Crystal record: RuCo3Ni (R3m)

This crystal was built from FeCo3Ni (R3m; itself made from Co by substitution) by replacing Fe by Ru.

How was it computed?
Structure relaxed by r2SCAN in the program VASP. Relaxed separately: PBEsol (VASP) and the machine-learned potential PET-OMat-S.

Computing times, on virtual CPUs of a shared Intel Xeon server
Method | k-points | One run
r2SCAN (VASP) | 17×17×17 | 10 min on 16 CPUs
PBEsol (VASP) | 17×17×17 | 2.7 min on 16 CPUs
r2SCAN+rVV10 (VASP) | 17×17×17 | 15 min on 16 CPUs
PET-OMat-S | n/a | under 1 s on 1 CPU
One run is the wall time to compute the 5-atom cell from scratch, at fixed geometry with those k-points, plus any analysis of its bands, orbitals and charges, which differs between methods.

r2SCAN tends to overstate a metal's moments. The density of states is a broadened average over interpolated bands, and can be 20% or more from the value at the Fermi level itself. Bulk RuCo3Ni was computed with parallel spins. At its relaxed geometry under PBEsol, one antiparallel start ends about 110 meV per magnetic atom higher, and no other order was tried. That test may not hold for r2SCAN, which finds much larger moments.

Where are the atoms?
The crystal is trigonal (R3m). Its primitive cell in fractional coordinates:
a, b, c = 2.546, 2.546, 10.372 Å; α, β, γ = 97.05°, 90°, 120°
Ru 0.8001 0.6001 0.4002
Co 0.9986 0.9973 0.9959
Co 0.6012 0.2023 0.8035
Co 0.3973 0.7946 0.1919
Ni 0.2029 0.4057 0.6086

What does the calculation predict?
Property | r2SCAN | PBEsol | PET-OMat-S
Formation energy (eV/atom) | 0.113 | 0.122 | 0.115
Spin moment per atom (μB) | 1.31 | 0.98 | n/a
Volume per atom (Å³) | 11.53 | 11.12 | 11.62
Bulk modulus (GPa) | n/a | n/a | 198
Density of states at E_F (states/eV per atom) | 1.00 | 1.26 | n/a

It has no band gap in r2SCAN.

What is known of its stability?
At 0 K, PET-OMat-S finds no imaginary vibration in a supercell of 80 atoms. In r2SCAN it is unstable against its elements.